Relaxed structures: TaMoIr2

One point defect at a time was put into TaMoIr2: Ta vacancy; Ir vacancy. The perfect cell has 32 atoms. Its lattice was held, and the atoms relaxed.

TaMoIr2 (P4/mmm), relaxed in r2SCAN (our DFT code):
{"group": "P4/mmm", "cell": {"a": 3.961, "c": 3.893}, "sites": [["Ir", "2e", 0, 0.5, 0.5], ["Mo", "1c", 0.5, 0.5, 0], ["Ta", "1a", 0, 0, 0]]}

TaMoIr2 (P4/mmm), relaxed in PBEsol (our DFT code):
{"group": "P4/mmm", "cell": {"a": 3.938, "c": 3.883}, "sites": [["Ir", "2e", 0, 0.5, 0.5], ["Mo", "1c", 0.5, 0.5, 0], ["Ta", "1a", 0, 0, 0]]}

TaMoIr2 (P4/mmm), relaxed in vdW-DF2 (VASP):
{"group": "P4/mmm", "cell": {"a": 4.081, "c": 4.004}, "sites": [["Ir", "2e", 0, 0.5, 0.5], ["Mo", "1c", 0.5, 0.5, 0], ["Ta", "1a", 0, 0, 0]]}

TaMoIr2 (P4/mmm), relaxed in r2SCAN+SOC (our DFT code):
{"group": "P4/mmm", "cell": {"a": 3.959, "c": 3.895}, "sites": [["Ir", "2e", 0, 0.5, 0.5], ["Mo", "1c", 0.5, 0.5, 0], ["Ta", "1a", 0, 0, 0]]}

A neutral Ta vacancy in TaMoIr2 (P4/mmm), 32-atom cell, relaxed in r2SCAN (our DFT code):
{"group": "I4/mmm", "cell": {"a": 7.923, "c": 15.57}, "sites": [["Ir", "16n", 0, 0.2486, 0.3774], ["Ir", "16n", 0, 0.2488, 0.1258], ["Mo", "8f", 0.25, 0.25, 0.25], ["Mo", "8h", 0.2341, 0.2341, 0], ["Ta", "2b", 0, 0, 0.5], ["Ta", "4c", 0, 0.5, 0], ["Ta", "4d", 0, 0.5, 0.25], ["Ta", "4e", 0, 0, 0.2498]]}

A neutral Ta vacancy in TaMoIr2 (P4/mmm), 32-atom cell, relaxed in PBEsol (our DFT code):
{"group": "I4/mmm", "cell": {"a": 7.875, "c": 15.533}, "sites": [["Ir", "16n", 0, 0.2484, 0.1252], ["Ir", "16n", 0, 0.2486, 0.3765], ["Mo", "8f", 0.25, 0.25, 0.25], ["Mo", "8h", 0.2385, 0.2385, 0], ["Ta", "2b", 0, 0, 0.5], ["Ta", "4c", 0, 0.5, 0], ["Ta", "4d", 0, 0.5, 0.25], ["Ta", "4e", 0, 0, 0.2494]]}

A neutral Ta vacancy in TaMoIr2 (P4/mmm), 32-atom cell, relaxed in vdW-DF2 (VASP):
{"group": "I4/mmm", "cell": {"a": 8.161, "c": 16.017}, "sites": [["Ir", "16n", 0, 0.2482, 0.3763], ["Ir", "16n", 0, 0.2489, 0.1249], ["Mo", "8f", 0.25, 0.25, 0.25], ["Mo", "8h", 0.2405, 0.2405, 0], ["Ta", "2b", 0, 0, 0.5], ["Ta", "4c", 0, 0.5, 0], ["Ta", "4d", 0, 0.5, 0.25], ["Ta", "4e", 0, 0, 0.2486]]}

A neutral Ta vacancy in TaMoIr2 (P4/mmm), 32-atom cell, relaxed in r2SCAN+SOC (our DFT code):
{"group": "I4/mmm", "cell": {"a": 7.918, "c": 15.58}, "sites": [["Ir", "16n", 0, 0.2487, 0.3773], ["Ir", "16n", 0, 0.2487, 0.1257], ["Mo", "8f", 0.25, 0.25, 0.25], ["Mo", "8h", 0.234, 0.234, 0], ["Ta", "2b", 0, 0, 0.5], ["Ta", "4c", 0, 0.5, 0], ["Ta", "4d", 0, 0.5, 0.25], ["Ta", "4e", 0, 0, 0.2497]]}

A neutral Ir vacancy in TaMoIr2 (P4/mmm), 32-atom cell, relaxed in r2SCAN (our DFT code):
{"group": "Immm", "cell": {"a": 7.923, "b": 7.923, "c": 15.57}, "sites": [["Ir", "2b", 0, 0.5, 0.5], ["Ir", "2c", 0, 0, 0.5], ["Ir", "2d", 0, 0.5, 0], ["Ir", "4i", 0, 0, 0.2436], ["Ir", "4j", 0, 0.5, 0.2489], ["Ir", "8k", 0.25, 0.25, 0.25], ["Ir", "8n", 0.2491, 0.2499, 0], ["Mo", "8l", 0, 0.2474, 0.3734], ["Mo", "8l", 0, 0.2524, 0.122], ["Ta", "8m", 0.2458, 0.5, 0.3761], ["Ta", "8m", 0.2477, 0, 0.3737]]}

A neutral Ir vacancy in TaMoIr2 (P4/mmm), 32-atom cell, relaxed in PBEsol (our DFT code):
{"group": "Immm", "cell": {"a": 7.875, "b": 7.875, "c": 15.533}, "sites": [["Ir", "2b", 0, 0.5, 0.5], ["Ir", "2c", 0, 0, 0.5], ["Ir", "2d", 0, 0.5, 0], ["Ir", "4i", 0, 0, 0.2451], ["Ir", "4j", 0, 0.5, 0.2492], ["Ir", "8k", 0.25, 0.25, 0.25], ["Ir", "8n", 0.2493, 0.2502, 0], ["Mo", "8l", 0, 0.2483, 0.3735], ["Mo", "8l", 0, 0.2522, 0.1224], ["Ta", "8m", 0.2476, 0.5, 0.3765], ["Ta", "8m", 0.2482, 0, 0.3738]]}

A neutral Ir vacancy in TaMoIr2 (P4/mmm), 32-atom cell, relaxed in vdW-DF2 (VASP):
{"group": "Immm", "cell": {"a": 8.161, "b": 8.161, "c": 16.017}, "sites": [["Ir", "2b", 0, 0.5, 0.5], ["Ir", "2c", 0, 0, 0.5], ["Ir", "2d", 0, 0.5, 0], ["Ir", "4i", 0, 0, 0.2437], ["Ir", "4j", 0, 0.5, 0.2486], ["Ir", "8k", 0.25, 0.25, 0.25], ["Ir", "8n", 0.2471, 0.248, 0], ["Mo", "8l", 0, 0.2474, 0.3735], ["Mo", "8l", 0, 0.2517, 0.122], ["Ta", "8m", 0.2457, 0.5, 0.3758], ["Ta", "8m", 0.2477, 0, 0.3739]]}

A neutral Ir vacancy in TaMoIr2 (P4/mmm), 32-atom cell, relaxed in r2SCAN+SOC (our DFT code):
{"group": "Immm", "cell": {"a": 7.918, "b": 7.918, "c": 15.58}, "sites": [["Ir", "2b", 0, 0.5, 0.5], ["Ir", "2c", 0, 0, 0.5], ["Ir", "2d", 0, 0.5, 0], ["Ir", "4i", 0, 0, 0.2434], ["Ir", "4j", 0, 0.5, 0.2486], ["Ir", "8k", 0.25, 0.25, 0.25], ["Ir", "8n", 0.2492, 0.25, 0], ["Mo", "8l", 0, 0.2475, 0.3734], ["Mo", "8l", 0, 0.2521, 0.1218], ["Ta", "8m", 0.2455, 0.5, 0.3761], ["Ta", "8m", 0.2476, 0, 0.3737]]}
